Computed properties of Y2MoO6 (I-42m)

This crystal was derived from Lu2MoO6 (I-42m) by replacing Lu by Y.

The geometry is from HSE06 (our DFT code, 420 eV cutoff) under symmetry constraints. Single-point runs followed with r2SCAN+rVV10 (VASP). Values from r2SCAN (our DFT code) and the machine-learned potential PET-OMat-S follow a separate relaxation.

Computing times, on virtual CPUs of a shared AMD EPYC server
Method | k-points | One run
HSE06 (our DFT code) | 6×6×6 | 48 s on 4 CPUs
HSE06 (VASP) | 4×4×4 | not given
r2SCAN (our DFT code) | 6×6×6 | 39 s on 1 CPU
r2SCAN+rVV10 (VASP) | 6×6×6 | not given
TM (VASP) | 6×6×6 | not given
B1WC (VASP) | 4×4×4 | not given
PET-OMat-S | n/a | under 1 s on 1 CPU
One run is the wall time to compute the 9-atom cell from scratch, at fixed geometry with those k-points, plus any analysis of its bands, orbitals and charges, which differs between methods. Semilocal runs correct the energies, forces and stresses of HSE06 (VASP) for a coarse k-mesh, and a single run's time leaves them out.

The crystal is tetragonal (I-42m). Its primitive cell in extended XYZ format, in Å:
9
Lattice="-4.075 0 0 0 4.075 0 2.0375 -2.0375 -7.667" pbc="T T T"
O 0 2.037 -3.834
O -2.037 0 -3.834
O -1.06 1.06 -6.591
O -0.978 3.097 -1.076
O 1.06 -1.06 -6.591
O -3.097 0.978 -1.076
Mo 0 0 0
Y -2.037 2.037 -2.827
Y 0 0 -4.84

Y has 6 O at 2.27 to 2.30 Å; Mo has 4 O at 1.75 Å.

Property | Method and value
Band gap (eV) | HSE06 gives 5.14, r2SCAN gives 3.93, r2SCAN+rVV10 gives 4.05
Formation energy (eV/atom) | HSE06 gives −2.978, r2SCAN gives −3.144
Volume per atom (Å³) | HSE06 gives 14.15, r2SCAN gives 14.20, PET-OMat-S gives 14.43
Bulk modulus (GPa) | PET-OMat-S gives 120
Harmonic-mean electron mass (m_e) | r2SCAN gives 2.878
Shear modulus (GPa) | PET-OMat-S gives 44
Debye temperature from elasticity (K) | PET-OMat-S gives 421
Highest TO phonon at Γ (cm⁻¹) | PET-OMat-S gives 881

In HSE06 the gap is indirect; the valence edge is mainly O p; the conduction edge is mainly Mo d.

At 0 K, PBEsol in our DFT code finds it unstable, with imaginary vibration at the zone centre (down to 82i cm⁻¹).